Computed properties of NbPt6Ga (P4/mmm)

The starting structure is a calculated one from the Alexandria database (agm005754832).

Structure relaxed by r2SCAN in the program VASP. Relaxed separately: the hybrid HSE06 (VASP), PBEsol (VASP) and the machine-learned potential PET-OMat-S.

Computing times, on virtual CPUs of a shared Intel Xeon server
Method | k-points | One run
r2SCAN (VASP) | 10×10×5 | 6 min on 1 CPU
PBEsol (VASP) | 10×10×5 | 2.6 min on 1 CPU
mBEEF (VASP) | 10×10×5 | 2.6 min on 2 CPUs
MS2 (VASP) | 10×10×5 | 2.8 min on 2 CPUs
HSE03 (VASP) | 8×8×4 | 16 min on 16 CPUs
HSE06 (VASP) | 8×8×4 | 21 min on 16 CPUs
PET-OMat-S | n/a | under 1 s on 1 CPU
One run is the wall time to compute the 8-atom cell from scratch, at fixed geometry with those k-points, plus any analysis of its bands, orbitals and charges, which differs between methods. HSE03 (VASP) takes its exact exchange from every second k-point along each axis. HSE06 (VASP) takes its exact exchange from every second k-point along each axis.

HSE06 tends to make a metal's bands too wide and its moments too large, so a GGA is often nearer to measurement. The density of states is a broadened average over interpolated bands, and can be 20% or more from the value at the Fermi level itself.

data_NbPt6Ga
_symmetry_space_group_name_H-M 'P4/mmm'
_symmetry_Int_Tables_number 123
_cell_length_a 3.953
_cell_length_b 3.953
_cell_length_c 7.867
_cell_angle_alpha 90
_cell_angle_beta 90
_cell_angle_gamma 90
loop_
_atom_site_label
_atom_site_fract_x
_atom_site_fract_y
_atom_site_fract_z
Ga1 0 0 0.5
Nb1 0 0 0
Pt1 0.5 0.5 0
Pt2 0.5 0.5 0.5
Pt3 0 0.5 0.2467

At 0 K, PBEsol finds no imaginary vibration at the zone centre.

Property | r2SCAN | HSE06 | PBEsol | PET-OMat-S
Formation energy (eV/atom) | −0.611 | −0.735 | −0.592 | −0.569
Volume per atom (Å³) | 15.37 | 15.22 | 15.09 | 15.72
Bulk modulus (GPa) | 251 | n/a | 260 | 218
Density of states at E_F (states/eV per atom) | 0.28 | 0.12 | 0.33 | n/a
Shear modulus (GPa) | 91 | n/a | 96 | 78
Debye temperature from elasticity (K) | 302 | n/a | 309 | 281
Highest phonon at Γ (cm⁻¹) | n/a | n/a | 218 | 201

It has no band gap in r2SCAN, and the states at the Fermi level are mainly Pt d. It has none in HSE03 or HSE06 either.